Relaxed structures: B5P2As2Sb

In B5P2As2Sb, every P atom was replaced by N or Bi. Each began in the structure of B5P2As2Sb, and the atoms and the lattice relaxed within its symmetry.

B5P2As2Sb (R3m), relaxed in revTPSS (VASP):
{"group": "R3m", "cell": {"a": 3.38, "c": 41.515}, "sites": [["As", "3a", 0, 0, 0.6491], ["As", "3a", 0, 0, 0.8535], ["B", "3a", 0, 0, 0.2038], ["B", "3a", 0, 0, 0.3942], ["B", "3a", 0, 0, 0.5989], ["B", "3a", 0, 0, 0.8045], ["B", "3a", 0, 0, 0.9994], ["P", "3a", 0, 0, 0.0464], ["P", "3a", 0, 0, 0.2508], ["Sb", "3a", 0, 0, 0.4495]]}

B5P2As2Sb (R3m), relaxed in HISS (our DFT code):
{"group": "R3m", "cell": {"a": 3.36, "c": 41.223}, "sites": [["As", "3a", 0, 0, 0.1467], ["As", "3a", 0, 0, 0.3509], ["B", "3a", 0, 0, 0.0007], ["B", "3a", 0, 0, 0.1958], ["B", "3a", 0, 0, 0.401], ["B", "3a", 0, 0, 0.6054], ["B", "3a", 0, 0, 0.7965], ["P", "3a", 0, 0, 0.7493], ["P", "3a", 0, 0, 0.9535], ["Sb", "3a", 0, 0, 0.5503]]}

B5P2As2Sb (R3m), relaxed in LDA (CP2K):
{"group": "R3m", "cell": {"a": 3.348, "c": 41.036}, "sites": [["As", "3a", 0, 0, 0.1466], ["As", "3a", 0, 0, 0.3509], ["B", "3a", 0, 0, 0.0007], ["B", "3a", 0, 0, 0.1958], ["B", "3a", 0, 0, 0.4011], ["B", "3a", 0, 0, 0.6055], ["B", "3a", 0, 0, 0.7964], ["P", "3a", 0, 0, 0.7492], ["P", "3a", 0, 0, 0.9535], ["Sb", "3a", 0, 0, 0.5503]]}

B5N2As2Sb (R3m), unstable to distortion according to a learned potential, relaxed in PBEsol (our DFT code):
{"group": "R3m", "cell": {"a": 3.173, "c": 39.026}, "sites": [["As", "3a", 0, 0, 0.649], ["As", "3a", 0, 0, 0.8571], ["B", "3a", 0, 0, 0.0026], ["B", "3a", 0, 0, 0.2112], ["B", "3a", 0, 0, 0.3878], ["B", "3a", 0, 0, 0.5969], ["B", "3a", 0, 0, 0.8061], ["N", "3a", 0, 0, 0.0426], ["N", "3a", 0, 0, 0.2508], ["Sb", "3a", 0, 0, 0.446]]}

B5N2As2Sb (R3m), unstable to distortion according to a learned potential, relaxed in HISS (our DFT code):
{"group": "R3m", "cell": {"a": 3.17, "c": 38.682}, "sites": [["As", "3a", 0, 0, 0.6492], ["As", "3a", 0, 0, 0.8568], ["B", "3a", 0, 0, 0.0027], ["B", "3a", 0, 0, 0.2103], ["B", "3a", 0, 0, 0.3887], ["B", "3a", 0, 0, 0.5968], ["B", "3a", 0, 0, 0.8052], ["N", "3a", 0, 0, 0.0428], ["N", "3a", 0, 0, 0.2505], ["Sb", "3a", 0, 0, 0.4468]]}

B5Bi2As2Sb (R3m), relaxed in PBEsol (our DFT code):
{"group": "R3m", "cell": {"a": 3.633, "c": 44.651}, "sites": [["As", "3a", 0, 0, 0.1508], ["As", "3a", 0, 0, 0.3514], ["B", "3a", 0, 0, 0.004], ["B", "3a", 0, 0, 0.1969], ["B", "3a", 0, 0, 0.3971], ["B", "3a", 0, 0, 0.5977], ["B", "3a", 0, 0, 0.8033], ["Bi", "3a", 0, 0, 0.7502], ["Bi", "3a", 0, 0, 0.9508], ["Sb", "3a", 0, 0, 0.5477]]}

B5Bi2As2Sb (R3m), relaxed in revTPSS (VASP):
{"group": "R3m", "cell": {"a": 3.646, "c": 44.853}, "sites": [["As", "3a", 0, 0, 0.6485], ["As", "3a", 0, 0, 0.8492], ["B", "3a", 0, 0, 0.1966], ["B", "3a", 0, 0, 0.4023], ["B", "3a", 0, 0, 0.6029], ["B", "3a", 0, 0, 0.8031], ["B", "3a", 0, 0, 0.996], ["Bi", "3a", 0, 0, 0.0492], ["Bi", "3a", 0, 0, 0.2498], ["Sb", "3a", 0, 0, 0.4523]]}

B5Bi2As2Sb (R3m), relaxed in HISS (our DFT code):
{"group": "R3m", "cell": {"a": 3.618, "c": 44.446}, "sites": [["As", "3a", 0, 0, 0.1508], ["As", "3a", 0, 0, 0.3515], ["B", "3a", 0, 0, 0.0038], ["B", "3a", 0, 0, 0.197], ["B", "3a", 0, 0, 0.3973], ["B", "3a", 0, 0, 0.5979], ["B", "3a", 0, 0, 0.8031], ["Bi", "3a", 0, 0, 0.7501], ["Bi", "3a", 0, 0, 0.9507], ["Sb", "3a", 0, 0, 0.5478]]}

B5Bi2As2Sb (R3m), relaxed in LDA (CP2K):
{"group": "R3m", "cell": {"a": 3.607, "c": 44.205}, "sites": [["As", "3a", 0, 0, 0.1507], ["As", "3a", 0, 0, 0.3514], ["B", "3a", 0, 0, 0.0038], ["B", "3a", 0, 0, 0.197], ["B", "3a", 0, 0, 0.3974], ["B", "3a", 0, 0, 0.598], ["B", "3a", 0, 0, 0.8031], ["Bi", "3a", 0, 0, 0.75], ["Bi", "3a", 0, 0, 0.9508], ["Sb", "3a", 0, 0, 0.5477]]}
